Relaxed structures from a DFT study of interstitial Ti in Si2ON2 (Cmc21)

They can include metastable forms and reference structures, such as a clean host or a free molecule. Learned potentials proposed many of the starting structures, and made any amorphous part.

A periodic cell (N32O16Si32Ti, charge +4), relaxed in r2SCAN:
81
Lattice="8.8846 -5.5009 0 -8.8846 -5.5009 0 0 -5.5009 -9.712" pbc="T T T"
O 0.002 -15.007 -9.606
Ti 0.013 -12.964 -9.457
O 0.003 -9.933 -9.464
O -4.481 -12.557 -9.436
O 4.488 -12.557 -9.438
N -1.836 -11.768 -9.052
N 1.846 -11.764 -9.049
N -7.004 -11.657 -8.96
N 7.01 -11.659 -8.961
N -2.483 -8.932 -8.962
N 2.487 -8.93 -8.96
N -2.393 -14.37 -8.93
N 2.394 -14.366 -8.928
O 0.003 -12.365 -7.488
Si -1.645 -11.847 -7.282
Si 1.65 -11.845 -7.28
Si -2.857 -9.068 -7.287
Si 2.862 -9.067 -7.285
Si -1.554 -6.329 -7.259
Si 1.559 -6.328 -7.259
Si -6.011 -9.1 -7.245
Si 6.014 -9.102 -7.247
O -4.435 -9.432 -7.113
O 4.438 -9.434 -7.111
O 0.003 -6.675 -7.014
N -1.895 -10.336 -6.568
N 1.9 -10.335 -6.565
N -2.52 -13.072 -6.522
N 2.524 -13.07 -6.52
N -6.956 -10.318 -6.51
N 6.961 -10.319 -6.51
N -2.5 -7.568 -6.534
N 2.505 -7.566 -6.533
Si -1.563 -10.185 -4.859
Si 1.567 -10.183 -4.857
Si -2.844 -7.423 -4.853
Si 2.849 -7.422 -4.852
Si -5.968 -7.414 -4.832
Si 5.974 -7.415 -4.833
Si -1.553 -4.657 -4.831
Si 1.557 -4.656 -4.831
O 0.002 -9.849 -4.622
O -4.404 -7.056 -4.585
O 4.41 -7.055 -4.585
O 0.002 -4.281 -4.567
N -1.932 -11.697 -4.119
N 1.939 -11.695 -4.118
N -2.508 -8.952 -4.125
N -6.337 -8.944 -4.111
N 2.512 -8.95 -4.123
N 6.34 -8.945 -4.112
N -1.848 -6.214 -4.08
N 1.853 -6.213 -4.078
Si -2.873 -9.118 -2.466
Si 2.875 -9.117 -2.464
Si -7.32 -6.351 -2.45
Si 7.327 -6.351 -2.45
Si -1.588 -6.321 -2.405
Si 1.59 -6.32 -2.404
Si -2.893 -3.566 -2.441
Si 2.897 -3.565 -2.44
O 0.003 -12.156 -2.167
O -4.428 -9.382 -2.128
O 4.431 -9.377 -2.125
O 0.001 -6.684 -1.786
N -1.946 -10.337 -1.689
N 1.951 -10.337 -1.688
N -6.391 -7.572 -1.676
N -2.446 -7.617 -1.652
N 6.398 -7.573 -1.678
N -1.958 -4.816 -1.689
N 1.961 -4.815 -1.688
N 2.444 -7.617 -1.648
Si -2.967 -7.444 -0.036
Si 2.974 -7.442 -0.035
Si -7.273 -4.675 -0.04
Si 7.276 -4.677 -0.041
Si -1.575 -4.619 -0.044
Si 1.579 -4.617 -0.044
Si -2.815 -1.909 -0.012
Si 2.823 -1.907 -0.01

A periodic cell (N32O16Si32Ti, charge +2, atomic moments summing to 1.7 μB), relaxed in r2SCAN:
81
Lattice="8.8846 -5.5009 0 -8.8846 -5.5009 0 0 -5.5009 -9.712" pbc="T T T"
O -0.002 -15.304 -9.572
O -4.453 -12.616 -9.419
O 4.443 -12.61 -9.422
O -0.005 -9.835 -9.442
Ti -0.007 -13.167 -9.143
N -1.869 -11.725 -8.984
N 1.858 -11.73 -8.984
N 2.499 -8.951 -8.956
N -2.509 -8.948 -8.956
N -2.346 -14.372 -8.928
N 2.346 -14.377 -8.929
N -6.943 -11.69 -8.949
N 6.934 -11.686 -8.949
Si -6.048 -9.083 -7.262
Si -2.894 -9.065 -7.283
Si 2.885 -9.069 -7.284
Si 6.04 -9.08 -7.263
Si -1.574 -6.336 -7.267
Si 1.565 -6.339 -7.267
O -0.006 -12.216 -7.182
Si -1.635 -11.804 -7.244
Si 1.625 -11.807 -7.244
O -4.471 -9.417 -7.107
O 4.464 -9.418 -7.112
O -0.005 -6.68 -7.052
N -2.514 -13.062 -6.511
N 2.502 -13.066 -6.51
N -6.971 -10.32 -6.519
N -1.956 -10.305 -6.522
N 1.949 -10.309 -6.522
N 6.964 -10.317 -6.519
N -2.522 -7.565 -6.525
N 2.512 -7.568 -6.526
Si -1.579 -10.167 -4.838
Si 1.571 -10.169 -4.838
Si -6.001 -7.424 -4.829
Si -2.869 -7.418 -4.845
Si 2.859 -7.42 -4.846
Si 5.991 -7.42 -4.828
Si -1.564 -4.668 -4.838
Si 1.556 -4.671 -4.838
O -0.004 -9.844 -4.621
O -4.435 -7.075 -4.584
O 4.425 -7.075 -4.583
O -0.004 -4.309 -4.576
N -1.939 -11.688 -4.103
N 1.929 -11.692 -4.104
N -6.371 -8.946 -4.101
N -2.517 -8.936 -4.098
N 2.51 -8.939 -4.098
N 6.363 -8.942 -4.101
N -1.901 -6.198 -4.094
N 1.889 -6.202 -4.094
Si -2.904 -9.093 -2.438
Si 2.894 -9.095 -2.437
Si -7.317 -6.345 -2.433
Si -1.572 -6.345 -2.42
Si 1.56 -6.347 -2.42
Si 7.308 -6.342 -2.433
Si -2.869 -3.588 -2.427
Si 2.86 -3.591 -2.427
O -0.005 -12.137 -2.156
O -4.462 -9.423 -2.147
O 4.453 -9.421 -2.147
O -0.006 -6.735 -2.027
N -1.981 -10.334 -1.68
N 1.975 -10.338 -1.68
N -6.395 -7.582 -1.668
N -2.524 -7.579 -1.675
N 2.51 -7.582 -1.674
N 6.384 -7.579 -1.668
N -1.927 -4.828 -1.676
N 1.918 -4.831 -1.676
Si -2.909 -7.423 -0.019
Si 2.9 -7.426 -0.019
Si -7.283 -4.719 -0.03
Si 7.278 -4.717 -0.03
Si -1.567 -4.646 -0.014
Si 1.557 -4.65 -0.014
Si -2.867 -1.935 -0.001
Si 2.856 -1.94 -0.001

A periodic cell (N32O16Si32Ti), relaxed in r2SCAN:
81
Lattice="8.8846 -5.5009 0 -8.8846 -5.5009 0 0 -5.5009 -9.712" pbc="T T T"
Si -2.839 -12.956 -9.702
Si 2.841 -12.957 -9.702
Si -7.394 -10.258 -9.667
Si 7.396 -10.257 -9.666
Si -1.578 -10.207 -9.702
Si 1.581 -10.208 -9.702
Si -2.9 -7.482 -9.7
Si 2.902 -7.482 -9.7
O -4.415 -12.68 -9.46
O 4.418 -12.681 -9.462
O 0.002 -9.901 -9.473
N -2.46 -14.439 -8.893
N 2.462 -14.439 -8.893
N -6.87 -11.752 -8.933
N 6.87 -11.751 -8.932
N -1.981 -11.689 -8.921
N 1.984 -11.69 -8.92
N -2.492 -8.976 -8.931
N 2.496 -8.977 -8.932
Ti 0.003 -14.327 -8.499
Si -1.596 -11.864 -7.266
Si 1.6 -11.865 -7.266
Si -5.97 -9.107 -7.254
Si -2.841 -9.119 -7.26
Si 2.843 -9.119 -7.26
Si 5.972 -9.106 -7.253
Si -1.581 -6.37 -7.286
Si 1.582 -6.37 -7.285
O 0.001 -12.346 -7.123
O 0 -6.684 -7.053
O -4.413 -9.473 -6.998
O 4.415 -9.472 -6.997
N -2.518 -13.097 -6.494
N 2.52 -13.098 -6.494
N -1.891 -10.354 -6.501
N 1.894 -10.354 -6.501
N -6.977 -10.325 -6.537
N 6.979 -10.324 -6.537
N -2.493 -7.606 -6.501
N 2.495 -7.606 -6.501
Si -1.564 -10.212 -4.813
Si 1.567 -10.213 -4.813
Si -6.008 -7.458 -4.817
Si -2.868 -7.464 -4.83
Si 2.871 -7.464 -4.83
Si 6.011 -7.457 -4.817
Si -1.573 -4.703 -4.839
Si 1.575 -4.704 -4.839
O 0.002 -9.892 -4.556
O -4.438 -7.139 -4.579
O 4.441 -7.139 -4.579
O 0.001 -4.367 -4.607
N -1.94 -11.724 -4.072
N 1.943 -11.725 -4.071
N -6.373 -8.976 -4.083
N -2.488 -8.97 -4.075
N 2.491 -8.971 -4.075
N 6.376 -8.975 -4.083
N -1.967 -6.204 -4.098
N 1.969 -6.205 -4.098
Si -2.835 -9.122 -2.391
Si 2.837 -9.122 -2.391
Si -7.313 -6.382 -2.394
Si -1.582 -6.351 -2.426
Si 1.583 -6.352 -2.426
Si 7.316 -6.381 -2.394
Si -2.898 -3.624 -2.409
Si 2.901 -3.624 -2.409
O 0.001 -6.565 -2.297
O -4.413 -9.453 -2.161
O 4.415 -9.453 -2.161
O 0.001 -1.245 -2.162
N -6.365 -7.618 -1.659
N -2.497 -7.594 -1.668
N 2.499 -7.594 -1.668
N 6.367 -7.617 -1.659
N -1.975 -4.858 -1.652
N 1.977 -4.858 -1.652
N -1.912 -10.37 -1.641
N 1.915 -10.371 -1.642
O 0.001 -8.204 -0.341

A periodic cell (N32O16Si32Ti, atomic moments summing to 1.6 μB), relaxed in r2SCAN:
81
Lattice="8.8846 -5.5009 0 -8.8846 -5.5009 0 0 -5.5009 -9.712" pbc="T T T"
Si -2.964 -12.926 -9.694
Si 2.968 -12.924 -9.695
Si -7.305 -10.173 -9.708
Si 7.307 -10.174 -9.708
Si -2.77 -7.482 -9.693
Si 2.775 -7.479 -9.693
Ti 0.002 -12.421 -9.592
O 0.001 -15.197 -9.505
O -4.528 -12.64 -9.428
O 4.533 -12.646 -9.425
N -2.525 -14.448 -8.951
N 2.525 -14.444 -8.951
N -7.007 -11.692 -8.953
N -1.978 -11.714 -8.957
N 1.982 -11.709 -8.958
N 7.012 -11.694 -8.953
N -2.397 -8.991 -8.953
N 2.406 -8.989 -8.953
O 0.002 -12.264 -7.261
Si -1.622 -11.859 -7.282
Si 1.625 -11.857 -7.282
Si -5.976 -9.108 -7.276
Si -2.819 -9.118 -7.313
Si 2.825 -9.117 -7.311
Si 5.98 -9.111 -7.275
Si -1.561 -6.346 -7.269
Si 1.567 -6.344 -7.269
O -4.401 -9.429 -7.054
O 4.405 -9.43 -7.049
O 0.003 -6.634 -6.962
N -2.508 -13.105 -6.509
N 2.513 -13.101 -6.51
N -1.908 -10.356 -6.511
N 1.91 -10.354 -6.512
N -6.907 -10.341 -6.52
N 6.911 -10.344 -6.52
N -2.475 -7.606 -6.533
N 2.482 -7.603 -6.533
Si -2.852 -7.455 -4.863
Si 2.857 -7.454 -4.863
Si -1.574 -4.688 -4.851
Si 1.579 -4.686 -4.851
Si -1.571 -10.204 -4.832
Si 1.576 -10.202 -4.832
Si 5.999 -7.45 -4.837
Si -5.993 -7.449 -4.838
O 0.002 -9.892 -4.574
O -4.42 -7.114 -4.61
O 4.426 -7.114 -4.608
O 0.002 -4.348 -4.638
N -1.962 -11.709 -4.089
N 1.968 -11.707 -4.089
N -6.371 -8.957 -4.096
N -2.495 -8.957 -4.087
N 2.499 -8.955 -4.087
N 6.375 -8.959 -4.095
N -1.917 -6.217 -4.108
N 1.923 -6.215 -4.108
Si -2.882 -9.099 -2.415
Si 2.886 -9.099 -2.415
Si -7.306 -6.345 -2.419
Si -1.589 -6.339 -2.428
Si 1.594 -6.338 -2.429
Si 7.31 -6.346 -2.419
Si -2.845 -3.606 -2.41
Si 2.85 -3.604 -2.41
O 0.002 -12.117 -2.212
O -4.453 -9.41 -2.167
O 4.457 -9.411 -2.166
O 0.003 -6.776 -2.142
N -1.955 -10.336 -1.662
N 1.957 -10.334 -1.663
N -6.402 -7.59 -1.668
N 6.407 -7.592 -1.668
N -1.899 -4.837 -1.7
N 1.906 -4.837 -1.7
N -2.499 -7.587 -1.641
N 2.504 -7.585 -1.642
O 0.006 -3.414 -0.251
Si -1.221 -4.565 -0.081
Si 1.232 -4.565 -0.08

A periodic cell (N32O16Si32Ti, charge -2), relaxed in r2SCAN:
81
Lattice="8.8846 -5.5009 0 -8.8846 -5.5009 0 0 -5.5009 -9.712" pbc="T T T"
Si -2.824 -12.957 -9.695
Si 2.792 -12.954 -9.694
Si -7.397 -10.226 -9.575
Si 7.368 -10.226 -9.571
O -0.017 -9.885 -9.55
O -4.396 -12.669 -9.504
O 4.365 -12.665 -9.508
N -6.842 -11.741 -9.029
N 6.812 -11.743 -9.028
N -2.532 -8.959 -8.966
N 2.497 -8.958 -8.967
N -2.486 -14.429 -8.88
N 2.451 -14.427 -8.879
N -1.934 -11.688 -8.946
N 1.902 -11.686 -8.945
O -0.016 -7.535 -7.732
Ti -0.015 -15.142 -7.474
Si -1.196 -6.322 -7.493
Si 1.164 -6.321 -7.495
Si -1.594 -11.831 -7.268
Si 1.564 -11.831 -7.267
Si -2.771 -8.994 -7.262
Si 2.739 -8.991 -7.263
Si -5.936 -9.062 -7.238
Si 5.905 -9.062 -7.238
O -0.015 -12.301 -7.049
O -4.357 -9.329 -6.993
O 4.326 -9.326 -6.994
N -2.569 -13.024 -6.509
N 2.54 -13.023 -6.509
N -6.901 -10.252 -6.506
N -1.889 -10.307 -6.527
N 1.859 -10.306 -6.527
N 6.869 -10.256 -6.506
N -2.368 -7.499 -6.54
N 2.338 -7.497 -6.54
Si -2.807 -7.394 -4.909
Si 2.776 -7.391 -4.909
Si -1.609 -4.653 -4.871
Si 1.578 -4.652 -4.871
Si -1.585 -10.172 -4.837
Si 1.556 -10.172 -4.838
Si -5.976 -7.401 -4.834
Si 5.946 -7.402 -4.834
O -0.016 -4.243 -4.684
O -4.396 -7.092 -4.62
O 4.367 -7.09 -4.621
O -0.015 -9.907 -4.545
N -2.002 -11.671 -4.079
N 1.973 -11.67 -4.078
N -6.376 -8.92 -4.095
N -2.473 -8.907 -4.094
N 2.442 -8.905 -4.097
N 6.344 -8.921 -4.095
N -1.929 -6.156 -4.085
N 1.898 -6.154 -4.084
Si -2.825 -9.1 -2.41
Si 2.794 -9.097 -2.413
Si -7.311 -6.324 -2.394
Si -1.591 -6.317 -2.418
Si 1.56 -6.317 -2.417
Si 7.284 -6.325 -2.395
Si -2.927 -3.584 -2.436
Si 2.896 -3.584 -2.437
O -0.014 -12.191 -2.212
O -4.415 -9.404 -2.2
O 4.384 -9.401 -2.2
O -0.016 -6.581 -2.155
N -6.364 -7.588 -1.696
N -2.458 -7.587 -1.657
N 2.427 -7.587 -1.656
N 6.336 -7.59 -1.696
N -2.013 -4.826 -1.666
N 1.98 -4.824 -1.668
N -1.951 -10.339 -1.623
N 1.921 -10.336 -1.625
O -0.014 -9.457 -0.046
Si -1.599 -4.673 -0.003
Si 1.565 -4.671 -0.004
Si -2.944 -1.963 -0.027
Si 2.913 -1.963 -0.026

A periodic cell (N32O16Si32Ti, charge -2, atomic moments summing to 1.4 μB), relaxed in r2SCAN:
81
Lattice="8.8846 -5.5009 0 -8.8846 -5.5009 0 0 -5.5009 -9.712" pbc="T T T"
Si -2.86 -12.931 -9.706
Si 2.85 -12.922 -9.71
Si -7.315 -10.191 -9.651
Si -2.885 -7.42 -9.707
Si 7.274 -10.205 -9.633
O -0.012 -9.915 -9.576
O -4.425 -12.582 -9.497
O 4.42 -12.594 -9.484
O -0.021 -15.276 -9.39
N -6.932 -11.726 -9.058
N -1.937 -11.687 -8.956
N 1.93 -11.671 -8.964
N 6.936 -11.73 -8.987
N -2.515 -8.946 -8.978
N 2.491 -8.926 -9.001
N -2.558 -14.434 -8.938
N 2.512 -14.421 -8.942
O -0.006 -7.808 -7.792
Si 1.148 -6.572 -7.493
Si -1.17 -6.626 -7.383
Si -1.578 -11.826 -7.28
Si 1.567 -11.809 -7.289
Si -2.797 -9.05 -7.285
Si -5.942 -9.031 -7.256
Si 2.739 -9.005 -7.299
Si 5.889 -9.028 -7.252
O -0.003 -12.248 -7.054
O -4.365 -9.34 -7.052
O 4.304 -9.279 -7.045
Ti -0.036 -4.59 -7.043
N 2.351 -7.524 -6.552
N -2.576 -12.986 -6.533
N 2.569 -12.972 -6.542
N -1.886 -10.309 -6.532
N 1.849 -10.283 -6.547
N -2.413 -7.582 -6.524
N -6.778 -10.179 -6.437
N 6.678 -10.2 -6.433
Si 1.552 -10.141 -4.861
Si -5.989 -7.38 -4.857
Si -2.827 -7.393 -4.895
Si 2.786 -7.363 -4.922
Si 5.957 -7.39 -4.852
Si -1.677 -4.646 -4.875
Si 1.618 -4.626 -4.867
Si -1.584 -10.161 -4.849
O -0.029 -4.287 -4.789
O -4.409 -7.097 -4.613
O 4.375 -7.083 -4.641
O -0.016 -9.876 -4.548
N -2.004 -11.652 -4.081
N 1.978 -11.633 -4.097
N -6.416 -8.862 -4.065
N -2.476 -8.905 -4.094
N 2.443 -8.877 -4.114
N 6.375 -8.873 -4.054
N -1.957 -6.15 -4.075
N 1.92 -6.131 -4.081
Si -2.838 -9.069 -2.421
Si 2.81 -9.046 -2.439
Si -7.313 -6.3 -2.423
Si -1.593 -6.3 -2.422
Si 1.566 -6.287 -2.425
Si 7.295 -6.32 -2.41
Si -2.918 -3.552 -2.416
Si 2.892 -3.546 -2.433
O -0.006 -12.176 -2.235
O -4.42 -9.393 -2.196
O 4.387 -9.382 -2.199
O -0.012 -6.579 -2.161
N 1.882 -10.276 -1.667
N -2.472 -7.565 -1.662
N 6.348 -7.555 -1.674
N -6.345 -7.536 -1.711
N 2.462 -7.542 -1.669
N -2.012 -4.81 -1.667
N 1.975 -4.792 -1.68
N -1.925 -10.306 -1.643
Si -1.594 -4.673 -0.009
Si 1.571 -4.66 -0.019
Si 2.892 -1.916 -0.037

A periodic cell (N32O16Si32Ti, charge -4), relaxed in r2SCAN:
81
Lattice="8.8846 -5.5009 0 -8.8846 -5.5009 0 0 -5.5009 -9.712" pbc="T T T"
O -0.008 -15.139 -9.567
O -4.501 -12.565 -9.499
O 4.487 -12.567 -9.499
O -0.006 -9.956 -9.513
N -2.57 -14.42 -9.012
N 2.556 -14.419 -9.013
N -2.004 -11.676 -8.955
N 1.992 -11.674 -8.955
N -7.052 -11.648 -9.039
N 7.036 -11.649 -9.04
N -2.451 -8.895 -8.968
N 2.437 -8.893 -8.968
O -0.01 -7.523 -7.56
Si -1.604 -11.85 -7.301
Si 1.593 -11.849 -7.301
Si -5.95 -9.151 -7.317
Si 5.934 -9.15 -7.317
Si -2.767 -8.989 -7.282
Si 2.751 -8.986 -7.281
Si -1.204 -6.311 -7.32
Si 1.185 -6.309 -7.319
O -0.005 -12.252 -7.127
O -4.349 -9.309 -7.076
O 4.334 -9.299 -7.072
Ti -0.01 -4.049 -6.702
N -2.492 -13.11 -6.558
N 2.482 -13.108 -6.559
N -6.803 -10.387 -6.625
N 6.784 -10.391 -6.625
N -1.908 -10.324 -6.552
N 1.896 -10.323 -6.552
N -2.383 -7.517 -6.54
N 2.363 -7.515 -6.539
Si -1.59 -10.157 -4.87
Si 1.577 -10.156 -4.869
Si -6.017 -7.476 -4.872
Si 6.002 -7.476 -4.872
Si -2.821 -7.324 -4.913
Si 2.805 -7.323 -4.913
Si -1.201 -4.567 -4.763
Si 1.184 -4.568 -4.763
O -4.435 -7.102 -4.693
O 4.421 -7.098 -4.697
O -0.006 -9.88 -4.596
N -1.99 -11.669 -4.133
N 1.976 -11.668 -4.132
N -6.395 -8.927 -4.077
N -2.492 -8.891 -4.138
N 2.479 -8.89 -4.138
N 6.375 -8.928 -4.078
N -1.927 -6.137 -4.099
N 1.911 -6.137 -4.097
O -0.009 -4.547 -3.414
Si -2.859 -9.016 -2.465
Si 2.844 -9.016 -2.465
Si -7.308 -6.308 -2.462
Si -1.515 -6.252 -2.462
Si 1.502 -6.253 -2.46
Si 7.293 -6.309 -2.463
Si -2.884 -3.562 -2.444
Si 2.868 -3.56 -2.444
O -0.008 -12.113 -2.255
O -4.427 -9.349 -2.184
O 4.411 -9.35 -2.181
O -0.007 -6.751 -2.012
N -1.939 -10.28 -1.728
N 1.923 -10.28 -1.728
N -6.407 -7.546 -1.686
N -2.509 -7.517 -1.701
N 2.495 -7.517 -1.7
N 6.393 -7.548 -1.687
N -2.038 -4.818 -1.63
N 2.023 -4.818 -1.631
Si -2.925 -7.402 -0.041
Si 2.912 -7.402 -0.041
Si -1.599 -4.672 -0.004
Si 1.586 -4.671 -0.004
Si -7.324 -4.632 -0.034
Si 7.309 -4.633 -0.035
Si -2.8 -1.871 -0.001
Si 2.786 -1.869 0

A periodic cell (N32O16Si32Ti, charge -4, atomic moments summing to 1.5 μB), relaxed in r2SCAN:
81
Lattice="8.8846 -5.5009 0 -8.8846 -5.5009 0 0 -5.5009 -9.712" pbc="T T T"
Si -7.313 -10.142 -9.711
Si 7.298 -10.142 -9.711
O -0.007 -15.15 -9.518
O -4.492 -12.567 -9.51
O 4.478 -12.57 -9.512
O -0.006 -9.948 -9.521
N -2.576 -14.422 -8.986
N 2.559 -14.42 -8.985
N -7.017 -11.655 -9.008
N -1.996 -11.675 -8.959
N 1.984 -11.674 -8.959
N 7.002 -11.656 -9.008
N -2.461 -8.901 -8.972
N 2.449 -8.9 -8.971
O -0.009 -7.572 -7.576
Si -1.6 -11.837 -7.299
Si 1.588 -11.836 -7.299
Si -5.97 -9.111 -7.273
Si 5.957 -9.11 -7.273
Si -2.777 -8.986 -7.283
Si 2.763 -8.984 -7.282
Si -1.185 -6.341 -7.306
Si 1.166 -6.34 -7.305
O -0.006 -12.239 -7.13
O -4.357 -9.311 -7.067
O 4.343 -9.305 -7.062
Ti -0.014 -4.154 -6.927
N -2.545 -13.048 -6.553
N 2.531 -13.047 -6.553
N -1.899 -10.306 -6.551
N 1.887 -10.305 -6.551
N 6.798 -10.352 -6.529
N -6.819 -10.347 -6.531
N -2.399 -7.507 -6.536
N 2.381 -7.505 -6.536
Si -1.586 -10.15 -4.869
Si 1.574 -10.149 -4.869
Si -6.026 -7.458 -4.865
Si 6.01 -7.457 -4.865
Si -2.83 -7.337 -4.901
Si 2.814 -7.335 -4.902
Si -1.191 -4.624 -4.845
Si 1.173 -4.622 -4.845
O -0.006 -9.875 -4.587
O -4.44 -7.129 -4.639
O 4.426 -7.125 -4.641
N -1.991 -11.653 -4.119
N 1.978 -11.652 -4.119
N -6.48 -8.917 -4.11
N -2.485 -8.892 -4.132
N 2.473 -8.891 -4.132
N 6.463 -8.917 -4.111
N -1.933 -6.143 -4.104
N 1.916 -6.143 -4.105
O -0.008 -4.566 -3.525
Si -2.873 -9.02 -2.463
Si 2.858 -9.02 -2.463
Si -1.523 -6.265 -2.467
Si 1.508 -6.265 -2.467
Si -2.845 -3.56 -2.477
Si 2.83 -3.561 -2.477
Si -7.305 -6.293 -2.449
Si 7.291 -6.294 -2.449
O -0.007 -12.083 -2.239
O -4.454 -9.342 -2.245
O 4.439 -9.342 -2.243
O -0.008 -6.737 -2.036
N -1.96 -10.276 -1.698
N 1.945 -10.276 -1.698
N -6.417 -7.551 -1.69
N 6.403 -7.551 -1.691
N -2.506 -7.524 -1.695
N 2.49 -7.524 -1.695
N -2.023 -4.82 -1.644
N 2.008 -4.82 -1.644
Si -2.917 -7.408 -0.031
Si 2.903 -7.408 -0.032
Si -1.599 -4.672 -0.009
Si 1.586 -4.671 -0.009
Si -2.812 -1.878 -0.004
Si 2.797 -1.877 -0.003

A periodic cell (N32O16Si32Ti, charge -3, atomic moments summing to 0.8 μB), relaxed in r2SCAN:
81
Lattice="8.8846 -5.5009 0 -8.8846 -5.5009 0 0 -5.5009 -9.712" pbc="T T T"
O -0.007 -15.159 -9.514
O -4.492 -12.576 -9.497
O 4.478 -12.578 -9.499
O -0.007 -9.941 -9.513
N -2.554 -14.419 -8.981
N 2.539 -14.417 -8.981
N -7.026 -11.65 -9.01
N -1.999 -11.672 -8.959
N 1.987 -11.671 -8.959
N 7.011 -11.651 -9.011
N -2.465 -8.901 -8.968
N 2.451 -8.9 -8.967
O -0.009 -7.546 -7.542
Si -1.6 -11.831 -7.304
Si 1.587 -11.83 -7.304
Si -5.959 -9.118 -7.289
Si 5.945 -9.119 -7.289
Si -2.784 -8.992 -7.283
Si 2.768 -8.99 -7.282
Si -1.205 -6.349 -7.322
Si 1.187 -6.347 -7.32
O -0.007 -12.243 -7.131
O -4.367 -9.335 -7.049
O 4.352 -9.327 -7.045
Ti -0.008 -4.092 -6.834
N -2.494 -13.084 -6.555
N 2.483 -13.082 -6.555
N -6.894 -10.329 -6.567
N -1.907 -10.309 -6.55
N 1.893 -10.309 -6.55
N 6.878 -10.333 -6.567
N -2.413 -7.5 -6.546
N 2.394 -7.499 -6.545
Si -1.585 -10.15 -4.868
Si 1.572 -10.148 -4.868
Si -6.035 -7.458 -4.868
Si 6.02 -7.458 -4.868
Si -2.835 -7.338 -4.905
Si 2.82 -7.337 -4.905
Si -1.2 -4.607 -4.8
Si 1.184 -4.606 -4.799
O -4.449 -7.122 -4.67
O 4.434 -7.119 -4.674
O -0.007 -9.865 -4.592
N -1.983 -11.657 -4.123
N 1.97 -11.656 -4.123
N -6.472 -8.919 -4.105
N -2.491 -8.891 -4.137
N 2.478 -8.889 -4.137
N 6.454 -8.921 -4.106
N -1.927 -6.142 -4.112
N 1.912 -6.142 -4.112
O -0.008 -4.556 -3.512
Si -2.875 -9.021 -2.468
Si 2.86 -9.02 -2.467
Si -7.308 -6.298 -2.452
Si -1.527 -6.273 -2.463
Si 1.512 -6.272 -2.463
Si 7.293 -6.299 -2.452
Si -2.851 -3.562 -2.466
Si 2.835 -3.562 -2.466
O -0.007 -12.089 -2.232
O -4.452 -9.345 -2.239
O 4.436 -9.345 -2.237
O -0.008 -6.741 -2.049
N -1.958 -10.278 -1.707
N 1.942 -10.277 -1.707
N 6.4 -7.551 -1.688
N -6.415 -7.549 -1.688
N -2.51 -7.527 -1.695
N 2.494 -7.526 -1.696
N -2.022 -4.822 -1.645
N 2.006 -4.822 -1.645
Si -2.917 -7.404 -0.032
Si 2.902 -7.403 -0.033
Si -1.598 -4.67 -0.011
Si 1.584 -4.669 -0.01
Si -7.316 -4.639 -0.019
Si 7.301 -4.64 -0.019
Si -2.812 -1.879 -0.003
Si 2.797 -1.878 -0.002

A periodic cell (N32O16Si32Ti, charge -3, atomic moments summing to 2 μB), relaxed in r2SCAN:
81
Lattice="8.8846 -5.5009 0 -8.8846 -5.5009 0 0 -5.5009 -9.712" pbc="T T T"
O -0.008 -15.176 -9.462
O -4.497 -12.563 -9.506
O 4.483 -12.565 -9.507
O -0.006 -9.94 -9.518
N -2.58 -14.424 -8.984
N 2.563 -14.423 -8.983
N -7.026 -11.654 -9
N -1.992 -11.679 -8.962
N 1.979 -11.678 -8.962
N 7.01 -11.654 -9.001
N -2.459 -8.903 -8.971
N 2.446 -8.902 -8.97
O -0.01 -7.542 -7.507
Si -1.599 -11.843 -7.301
Si 1.586 -11.842 -7.301
Si -5.961 -9.113 -7.274
Si 5.947 -9.113 -7.274
Si -2.78 -9 -7.284
Si 2.765 -8.999 -7.283
Si -1.225 -6.351 -7.312
Si 1.206 -6.351 -7.311
O -0.007 -12.278 -7.12
O -4.356 -9.33 -7.06
O 4.341 -9.325 -7.054
Ti -0.013 -4.08 -6.969
N -2.55 -13.052 -6.553
N 2.536 -13.052 -6.552
N -1.889 -10.31 -6.553
N 1.876 -10.31 -6.553
N 6.812 -10.351 -6.53
N -6.831 -10.347 -6.53
N -2.414 -7.509 -6.541
N 2.395 -7.507 -6.541
Si -1.582 -10.153 -4.87
Si 1.57 -10.152 -4.869
Si -6.01 -7.444 -4.867
Si 5.996 -7.444 -4.867
Si -2.827 -7.345 -4.901
Si 2.812 -7.344 -4.901
Si -1.234 -4.611 -4.827
Si 1.219 -4.61 -4.827
O -0.006 -9.876 -4.579
O -4.43 -7.116 -4.627
O 4.416 -7.113 -4.628
N -1.992 -11.655 -4.12
N 1.979 -11.654 -4.12
N -6.47 -8.911 -4.119
N -2.483 -8.893 -4.134
N 2.47 -8.892 -4.134
N 6.454 -8.912 -4.12
N 1.888 -6.15 -4.116
N -1.902 -6.15 -4.116
O -0.007 -4.48 -3.587
Si -2.877 -9.027 -2.468
Si 2.862 -9.027 -2.467
Si -7.307 -6.295 -2.451
Si -1.539 -6.281 -2.458
Si 1.524 -6.281 -2.458
Si 7.293 -6.295 -2.452
Si -2.845 -3.559 -2.474
Si 2.83 -3.559 -2.474
O -4.456 -9.346 -2.253
O 4.442 -9.346 -2.252
O -0.007 -12.083 -2.239
O -0.007 -6.708 -2.06
N -1.956 -10.276 -1.697
N 1.941 -10.277 -1.696
N -6.42 -7.551 -1.689
N 6.406 -7.551 -1.69
N -2.512 -7.531 -1.695
N 2.497 -7.531 -1.695
N -2.018 -4.823 -1.653
N 2.004 -4.823 -1.653
Si -2.924 -7.407 -0.028
Si 2.909 -7.407 -0.029
Si -1.597 -4.674 -0.013
Si 1.583 -4.673 -0.013
Si -7.306 -4.638 -0.004
Si 7.29 -4.638 -0.005
Si -2.81 -1.882 -0.003
Si 2.796 -1.881 -0.002
